Relaxed structures: FeGa3

The amount of Pb in FeGa3 was varied, by putting it in place of one Ga atom (2-fold site) in cells of 32 and 16 atoms. In each cell the atoms and the lattice relaxed.

Pb substituting for Ga (2-fold site) in FeGa3 (P42/mnm), 4.17% Pb, spin-polarized, relaxed in r2SCAN (doubtful):
{"group": "C2/m", "cell": {"a": 12.465, "b": 13.012, "c": 8.763, "beta": 134.31}, "sites": [["Fe", "4i", 0.2392, 0.5, 0.1422], ["Fe", "4i", 0.2477, 0.5, 0.8372], ["Fe", "8j", 0.0919, 0.2473, 0.3427], ["Ga", "2a", 0, 0, 0], ["Ga", "2b", 0, 0.5, 0], ["Ga", "2d", 0, 0.5, 0.5], ["Ga", "4g", 0, 0.2471, 0], ["Ga", "4h", 0, 0.2497, 0.5], ["Ga", "8j", 0.0918, 0.3807, 0.8388], ["Ga", "8j", 0.1061, 0.1236, 0.8677], ["Ga", "8j", 0.2393, 0.3636, 0.3302], ["Ga", "8j", 0.2486, 0.3693, 0.65], ["Pb", "2c", 0, 0, 0.5]]}

Pb substituting for Ga (2-fold site) in FeGa3 (P42/mnm), 4.17% Pb, spin-polarized, relaxed in PBEsol:
{"group": "C2/m", "cell": {"a": 12.423, "b": 12.908, "c": 8.739, "beta": 134.3}, "sites": [["Fe", "4i", 0.24, 0.5, 0.1415], ["Fe", "4i", 0.2476, 0.5, 0.8389], ["Fe", "8j", 0.0946, 0.2472, 0.3453], ["Ga", "2a", 0, 0, 0], ["Ga", "2b", 0, 0.5, 0], ["Ga", "2d", 0, 0.5, 0.5], ["Ga", "4g", 0, 0.2467, 0], ["Ga", "4h", 0, 0.2501, 0.5], ["Ga", "8j", 0.0909, 0.3801, 0.8385], ["Ga", "8j", 0.1054, 0.1241, 0.8657], ["Ga", "8j", 0.2394, 0.3644, 0.3294], ["Ga", "8j", 0.2485, 0.3698, 0.6506], ["Pb", "2c", 0, 0, 0.5]]}

Pb substituting for Ga (2-fold site) in FeGa3 (P42/mnm), 4.17% Pb, spin-polarized, relaxed in r2SCAN+rVV10 (doubtful):
{"group": "C2/m", "cell": {"a": 12.424, "b": 12.942, "c": 8.735, "beta": 134.28}, "sites": [["Fe", "4i", 0.2394, 0.5, 0.142], ["Fe", "4i", 0.2476, 0.5, 0.8375], ["Fe", "8j", 0.0924, 0.2471, 0.3432], ["Ga", "2a", 0, 0, 0], ["Ga", "2b", 0, 0.5, 0], ["Ga", "2d", 0, 0.5, 0.5], ["Ga", "4g", 0, 0.2469, 0], ["Ga", "4h", 0, 0.2498, 0.5], ["Ga", "8j", 0.0916, 0.3805, 0.8387], ["Ga", "8j", 0.1064, 0.1238, 0.8675], ["Ga", "8j", 0.2392, 0.3638, 0.33], ["Ga", "8j", 0.2485, 0.3695, 0.6499], ["Pb", "2c", 0, 0, 0.5]]}

Pb substituting for Ga (2-fold site) in FeGa3 (P42/mnm), 8.33% Pb, spin-polarized, relaxed in r2SCAN:
{"group": "P2/m", "cell": {"a": 6.271, "b": 6.513, "c": 6.352, "beta": 92.2}, "sites": [["Fe", "2m", 0.1659, 0, 0.1492], ["Fe", "2n", 0.3401, 0.5, 0.6571], ["Ga", "1d", 0.5, 0, 0], ["Ga", "1e", 0.5, 0.5, 0], ["Ga", "1f", 0, 0.5, 0.5], ["Ga", "4o", 0.1542, 0.2521, 0.8637], ["Ga", "4o", 0.3541, 0.2694, 0.3348], ["Pb", "1c", 0, 0, 0.5]]}

Pb substituting for Ga (2-fold site) in FeGa3 (P42/mnm), 8.33% Pb, spin-polarized, relaxed in PBEsol:
{"group": "P2/m", "cell": {"a": 6.25, "b": 6.465, "c": 6.331, "beta": 92.13}, "sites": [["Fe", "2m", 0.1637, 0, 0.1475], ["Fe", "2n", 0.343, 0.5, 0.6541], ["Ga", "1d", 0.5, 0, 0], ["Ga", "1e", 0.5, 0.5, 0], ["Ga", "1f", 0, 0.5, 0.5], ["Ga", "4o", 0.155, 0.2523, 0.8611], ["Ga", "4o", 0.353, 0.2686, 0.3346], ["Pb", "1c", 0, 0, 0.5]]}

Pb substituting for Ga (2-fold site) in FeGa3 (P42/mnm), 8.33% Pb, spin-polarized, relaxed in r2SCAN+rVV10:
{"group": "P2/m", "cell": {"a": 6.251, "b": 6.478, "c": 6.332, "beta": 92.22}, "sites": [["Fe", "2m", 0.1653, 0, 0.149], ["Fe", "2n", 0.3405, 0.5, 0.6564], ["Ga", "1d", 0.5, 0, 0], ["Ga", "1e", 0.5, 0.5, 0], ["Ga", "1f", 0, 0.5, 0.5], ["Ga", "4o", 0.1539, 0.2527, 0.8634], ["Ga", "4o", 0.354, 0.269, 0.3349], ["Pb", "1c", 0, 0, 0.5]]}
